Nb3AlCN3 (Pmm2)

This crystal was derived from Nb3VCN3 (Pmm2; itself made from NbN by substitution) by replacing V by Al.

How was it computed?
VASP relaxed the cell in r2SCAN, with PBE PAW potentials (C, N, Al, Nb_sv), a 520 eV cutoff, Gaussian smearing of 0.1 eV. A copy was also relaxed with PBE (Quantum ESPRESSO) and the machine-learned potential PET-OMat-S.

Computing times, on virtual CPUs of a shared server
Method | k-points | One run
r2SCAN (VASP) | 11×8×6 | not given
PBE (Quantum ESPRESSO) | 11×8×6 | 1.7 min on 4 CPUs
rSCAN (VASP) | 11×8×6 | not given
PET-OMat-S | n/a | under 1 s on 1 CPU
One run is the wall time to compute the 8-atom cell from scratch, at fixed geometry with those k-points, plus any analysis of its bands, orbitals and charges, which differs between methods.

The density of states is a broadened average over interpolated bands, and can be 20% or more from the value at the Fermi level itself. The formation energy's elemental references include diamond-cubic C.

What does the calculation predict?
Property | Method and value
Formation energy (eV/atom) | r2SCAN gives −0.987, PBE gives −0.820, PET-OMat-S gives −0.791
Volume per atom (Å³) | r2SCAN gives 10.38, PBE gives 10.48, PET-OMat-S gives 10.66
Density of states at E_F (states/eV per atom) | r2SCAN gives 0.32, PBE gives 0.35

It has no band gap in r2SCAN, and the states at the Fermi level are mainly Nb d.

What is known of its stability?
At 0 K, PET-OMat-S finds it unstable, with imaginary vibration at the zone centre (down to 94i cm⁻¹).

Where are the atoms?
{"space_group": "Pmm2 (No. 25)", "abc_angstrom": [3.046, 4.358, 6.259], "angles": [90, 90, 90], "sites": [["C", "1d", 0.5, 0.5, 0.7711], ["N", "1a", 0, 0, 0.0069], ["N", "1a", 0, 0, 0.503], ["N", "1d", 0.5, 0.5, 0.2152], ["Al", "1b", 0, 0.5, 0.9967], ["Nb", "1b", 0, 0.5, 0.5031], ["Nb", "1c", 0.5, 0, 0.2596], ["Nb", "1c", 0.5, 0, 0.7444]]}